Hexagonal WRh from first principles

WRh was built from MoRu (P-6m2; itself made from Ru by substitution) by replacing Mo by W, then replacing Ru by Rh.

Our DFT code relaxed the cell in PBEsol, with our DFT code's soft PAW datasets, plane waves to 420 eV, Gaussian smearing of 0.1 eV. A copy was also relaxed with the machine-learned potential SevenNet-0.

Computing times, on virtual CPUs of a shared Intel Xeon (Granite Rapids) server
Method | k-points | One run
PBEsol (our DFT code) | 15×15×8 | 18 s on 1 CPU
SCAN (VASP) | 15×15×8 | not given
SevenNet-0 | n/a | under 1 s on 1 CPU
One run is the wall time to compute the 2-atom cell from scratch, at fixed geometry with those k-points, plus any analysis of its bands, orbitals and charges, which differs between methods.

The density of states is a broadened average over interpolated bands, and can be 20% or more from the value at the Fermi level itself. The Fermi velocity is from interpolated bands, which at times puts it 10 to 20% too low.

The crystal is hexagonal (P-6m2). Its primitive cell in POSCAR format:
WRh
1.0
2.7599 0 0
-1.38 2.3902 0
0 0 4.4063
W Rh
1 1
Direct
0.3333 0.6667 0.5
0 0 0

At 0 K, PBEsol finds no imaginary vibration at the zone centre.

Property | PBEsol | SevenNet-0
Formation energy (eV/atom) | −0.083 | −0.221
Volume per atom (Å³) | 14.53 | 15.29
Bulk modulus (GPa) | 312 | 301
Density of states at E_F (states/eV per atom) | 0.83 | n/a
Shear modulus (GPa) | 118 | 50
Debye temperature from elasticity (K) | 368 | 245
Highest phonon at Γ (cm⁻¹) | 184 | 199
Mean Fermi velocity (10⁵ m/s) | 4.9 | n/a

It has no band gap in PBEsol, and the states at the Fermi level are mainly Rh d and W d.